CdNiSe2 (R3m)

The starting structure is that of CdMnTe2 (R3m), with Mn replaced by Ni and Te replaced by Se.

How was it computed?
We optimised the atoms and lattice with plane-wave PBE in Quantum ESPRESSO, keeping the symmetry. We then ran r2SCAN (VASP) on the result. For comparison we relaxed it with the machine-learned potential PET-OMat-S.

Computing times, on virtual CPUs of a shared server
Method | k-points | One run
PBE (Quantum ESPRESSO) | 12×12×12 | 3.2 min on 8 CPUs
r2SCAN (VASP) | 12×12×12 | not given
PET-OMat-S | n/a | under 1 s on 1 CPU
One run is the wall time to compute the 4-atom cell from scratch, at fixed geometry with those k-points, plus any analysis of its bands, orbitals and charges, which differs between methods.

The density of states is a broadened average over interpolated bands, and can be 20% or more from the value at the Fermi level itself. The Fermi velocity is from interpolated bands, which at times puts it 10 to 20% too low. Bulk CdNiSe2 was computed with parallel spins. At its relaxed geometry under PBE, the lower of two antiparallel starts ends within 15 meV per magnetic atom, so the true order is left open.

What does the calculation predict?
Property | Method and value
Formation energy (eV/atom) | PBE gives −0.256, PET-OMat-S gives −0.269
Spin moment per atom (μB) | PBE gives 0.25, r2SCAN gives 0.40
Volume per atom (Å³) | PBE gives 24.01, PET-OMat-S gives 23.76
Bulk modulus (GPa) | PET-OMat-S gives 56
Density of states at E_F (states/eV per atom) | PBE gives 0.82, r2SCAN gives 0.45
Highest phonon at Γ (cm⁻¹) | PET-OMat-S gives 226
Mean Fermi velocity (10⁵ m/s) | PBE gives 3.1, r2SCAN gives 3.5

It has no band gap in PBE, and the states at the Fermi level are mainly Ni d and Se p.

What is known of its stability?
At 0 K, local-orbital PBE in the program SIESTA finds no imaginary vibration at the zone centre.

Where are the atoms?
{"space_group": "R3m (No. 160, hexagonal axes)", "abc_angstrom": [4.07, 4.07, 20.085], "angles": [90, 90, 120], "sites": [["Ni", "3a", 0, 0, 0.5047], ["Se", "3a", 0, 0, 0.8628], ["Se", "3a", 0, 0, 0.3876], ["Cd", "3a", 0, 0, 0.995]]}